Crystal record: Ba4Pt8As3P (C222)

Ba4Pt8As3P was derived from BaPt2P (I41/amd) by replacing 75% of the P by As in an ordered pattern.

We optimised the atoms and lattice with plane-wave r2SCAN in our DFT code, keeping the symmetry. For comparison we relaxed it with the hybrid HSE06 (our DFT code) and PBEsol (our DFT code).

Computing times, on virtual CPUs of a shared AMD EPYC server
Method | k-points | One run
r2SCAN (our DFT code) | 5×5×5 | 2.2 min on 2 CPUs
PBEsol (our DFT code) | 5×5×5 | 3 min on 1 CPU
OFR2 (VASP) | 5×5×5 | not given
r2SCAN+D3(BJ) (our DFT code) | 5×5×5 | 2.5 min on 2 CPUs
HSE06 (our DFT code) | 5×5×5 | 93 s on 16 CPUs
One run is the wall time to compute the 16-atom cell from scratch, at fixed geometry with those k-points, plus any analysis of its bands, orbitals and charges, which differs between methods.

The formation energy's elemental references include orthorhombic P. HSE06 tends to make a metal's bands too wide and its moments too large, so a GGA is often nearer to measurement. The density of states is a broadened average over interpolated bands, and can be 20% or more from the value at the Fermi level itself.

The crystal is orthorhombic (C222). Its primitive cell in POSCAR format:
Ba4Pt8As3P
1.0
-7.4142 0 0
0 0 -7.4167
0 -7.9506 3.7084
As P Ba Pt
3 1 4 8
Direct
0.0125 0 0
0.4875 0.5 0
0.75 0.5 0.5
0.25 0 0.5
0.25 0.5 0.5
0.75 0 0.5
0.502 0 0
0.998 0.5 0
0.3734 0.756 0.2659
0.8778 0.2508 0.247
0.1266 0.9901 0.7341
0.6222 0.5037 0.753
0.1266 0.0099 0.2659
0.6222 0.4963 0.247
0.3734 0.244 0.7341
0.8778 0.7492 0.753

At 0 K, the machine-learned potential PET-MAD-S 1.6 finds a vibration that is very soft or unstable. Its r2SCAN energy of mixing from BaPt2P and BaPt2As in the I41/amd structure is −4 meV/atom.

Property | Method and value
Formation energy (eV/atom) | r2SCAN gives −0.941, HSE06 gives −0.986, PBEsol gives −0.750
Volume per atom (Å³) | r2SCAN gives 27.32, HSE06 gives 27.38, PBEsol gives 26.82
Density of states within 0.4 eV of E_F (states/eV per atom) | r2SCAN gives 0.35, HSE06 gives 0.27, PBEsol gives 0.41

It has no band gap in r2SCAN, and the states at the Fermi level are mainly Pt d and As p. It has none in HSE06 either.